Trigonal In3BAs2Sb2 from first principles

In3BAs2Sb2 was derived from In3GaN2Sb2 (P3m1; itself made from InN by substitution) by replacing N by As, then replacing Ga by B.

Method
We optimised the atoms and lattice with plane-wave r2SCAN in VASP, keeping the symmetry. For comparison we relaxed it with PBEsol (VASP).

Computing times, on virtual CPUs of a shared Intel Xeon server
Method | k-points | One run
r2SCAN (VASP) | 10×10×3 | not given
r2SCAN (GPAW) | 10×10×3 | 7.8 min on 8 CPUs
PBEsol (VASP) | 10×10×3 | not given
r2SCAN+D3(BJ) (GPAW) | 10×10×3 | 5.2 min on 4 CPUs
MGGAC (VASP) | 10×10×3 | not given
HSE06 (VASP) | 10×10×4 | not given
One run is the wall time to compute the 8-atom cell from scratch, at fixed geometry with those k-points, plus any analysis of its bands, orbitals and charges, which differs between methods. HSE06 (VASP) takes its exact exchange from every second k-point along each axis.

A machine-learned potential finds that this structure, once disturbed, distorts and gains at least 142 meV per atom. The density of states is a broadened average over interpolated bands, and can be 20% or more from the value at the Fermi level itself.

Properties
Formation energy (eV/atom): r2SCAN gives 0.138, PBEsol gives 0.268
Volume per atom (Å³): r2SCAN gives 28.11, PBEsol gives 27.52
Density of states at E_F (states/eV per atom): r2SCAN gives 0.13, PBEsol gives 0.22

It has no band gap in r2SCAN. It has none in HSE06 either.

Stability
In r2SCAN it is unstable against its elements.

Structure
The crystal is trigonal (P3m1). Its primitive cell in POSCAR format:
In3BAs2Sb2
1.0
4.263 0 0
-2.1315 3.6919 0
0 0 14.2871
As B In Sb
2 1 3 2
Direct
0 0 0.9063
0.6667 0.3333 0.7177
0 0 0.7598
0 0 0.2533
0.6667 0.3333 0.9716
0.6667 0.3333 0.5342
0 0 0.4482
0.6667 0.3333 0.1689